Computed properties of BaAu2In2 (P4/nmm)

This crystal was built from BaAu2Sn2 (P4/nmm) by replacing Sn by In.

VASP relaxed the cell in r2SCAN, with PBE PAW potentials (In_d, Ba_sv_GW, Au), a 520 eV cutoff, Gaussian smearing of 0.1 eV. A copy was also relaxed with PBEsol (GPAW) and the machine-learned potential MACE-MPA-0.

Computing times, on virtual CPUs of a shared Intel Xeon server
Method | k-points | One run
r2SCAN (VASP) | 7×7×3 | not given
r2SCAN (GPAW) | 7×7×3 | 6.5 min on 8 CPUs
PBEsol (GPAW) | 7×7×3 | 2.4 min on 2 CPUs
TASK (VASP) | 7×7×3 | not given
MACE-MPA-0 | n/a | under 1 s on 1 CPU
One run is the wall time to compute the 10-atom cell from scratch, at fixed geometry with those k-points, plus any analysis of its bands, orbitals and charges, which differs between methods.

In a related crystal, the density of states at E_F still moved on a denser k-mesh. The density of states is a broadened average over interpolated bands, and can be 20% or more from the value at the Fermi level itself.

The crystal is tetragonal, P4/nmm (No. 129, origin choice 1), with a = 4.887 Å, c = 11.066 Å. Its sites are In 2b (0, 0, 1/2), 2c (0, 1/2, 0.1210); Ba 2c (1/2, 0, 0.2444); Au 2a (0, 0, 0), 2c (0, 1/2, 0.3703).

At 0 K, MACE-MPA-0 finds a vibration that is very soft or unstable.

Property | Method and value
Formation energy (eV/atom) | r2SCAN gives −0.650, PBEsol gives −0.573, MACE-MPA-0 gives −0.555
Volume per atom (Å³) | r2SCAN gives 26.43, PBEsol gives 25.60, MACE-MPA-0 gives 27.39
Density of states at E_F (states/eV per atom) | r2SCAN gives 0.59, PBEsol gives 0.60

It has no band gap in r2SCAN.